Tetragonal NbCu5Al2 from first principles

This crystal was derived from TiCu5Al2 (P4/mmm) by replacing Ti by Nb.

How was it computed?
r2SCAN: meta-GGA DFT (our DFT code), gave the structure
HSE06: hybrid DFT (our DFT code), relaxed for itself
PBEsol: plane-wave DFT (our DFT code), relaxed for itself

Computing times, on virtual CPUs of a shared AMD EPYC server
Method | k-points | One run
r2SCAN (our DFT code) | 8×8×6 | 42 s on 1 CPU
PBEsol (our DFT code) | 8×8×6 | 30 s on 1 CPU
HSE06 (our DFT code) | 7×7×5 | 97 s on 4 CPUs
One run is the wall time to compute the 8-atom cell from scratch, at fixed geometry with those k-points, plus any analysis of its bands, orbitals and charges, which differs between methods.

The cell's proportions changed by 24% as it relaxed. HSE06 tends to make a metal's bands too wide and its moments too large, so a GGA is often nearer to measurement. The density of states is a broadened average over interpolated bands, and can be 20% or more from the value at the Fermi level itself.

Where are the atoms?
The crystal is tetragonal (P4/mmm). Its primitive cell in fractional coordinates:
a, b, c = 3.96, 3.96, 6.702 Å; α, β, γ = 90°, 90°, 90°
Al 0 0 0.5
Al 0.5 0.5 0
Nb 0 0 0
Cu 0.5 0.5 0.5
Cu 0 0.5 0.2686
Cu 0 0.5 0.7314
Cu 0.5 0 0.2686
Cu 0.5 0 0.7314

What is known of its stability?
At 0 K, r2SCAN finds no imaginary vibration at the zone centre.

What does the calculation predict?
Formation energy (eV/atom): r2SCAN gives −0.150, HSE06 gives −0.146, PBEsol gives −0.140
Volume per atom (Å³): r2SCAN gives 13.13, HSE06 gives 13.42, PBEsol gives 12.99
Bulk modulus (GPa): HSE06 gives 138, PBEsol gives 156
Density of states at E_F (states/eV per atom): r2SCAN gives 0.35, HSE06 gives 0.27, PBEsol gives 0.36
Shear modulus (GPa): HSE06 gives 62, PBEsol gives 62
Debye temperature from elasticity (K): HSE06 gives 412, PBEsol gives 411

It has no band gap in r2SCAN, and the states at the Fermi level are mainly Nb d and Cu d. It has none in HSE06 either. MS2 in the program VASP has no result, as its relaxation didn't settle in 14 steps.